Relaxed structures: CdTe

Biaxial strain was applied to CdTe in the (001) plane. Positive strain is tensile. The atoms and the rest of the lattice relaxed, so that the only stress is the imposed one.

CdTe (F-43m), -2.4% biaxial strain in the (001) plane, relaxed in PBE (VASP):
{"group": "I-4m2", "cell": {"a": 4.568, "c": 6.821}, "sites": [["Cd", "2a", 0, 0, 0], ["Te", "2d", 0, 0.5, 0.75]]}

CdTe (F-43m), -1.2% biaxial strain in the (001) plane, relaxed in PBE (VASP):
{"group": "I-4m2", "cell": {"a": 4.625, "c": 6.721}, "sites": [["Cd", "2a", 0, 0, 0], ["Te", "2d", 0, 0.5, 0.75]]}

CdTe (F-43m), +1.2% biaxial strain in the (001) plane, relaxed in PBE (VASP):
{"group": "I-4m2", "cell": {"a": 4.737, "c": 6.515}, "sites": [["Cd", "2a", 0, 0, 0], ["Te", "2d", 0, 0.5, 0.75]]}

CdTe (F-43m), +2.4% biaxial strain in the (001) plane, relaxed in PBE (VASP):
{"group": "I-4m2", "cell": {"a": 4.793, "c": 6.41}, "sites": [["Cd", "2a", 0, 0, 0], ["Te", "2c", 0, 0.5, 0.25]]}

CdTe (F-43m), +2.4% biaxial strain in the (001) plane, other dimensions held, relaxed in PBE (VASP):
{"group": "I-4m2", "cell": {"a": 4.793, "c": 6.619}, "sites": [["Cd", "2a", 0, 0, 0], ["Te", "2c", 0, 0.5, 0.25]]}
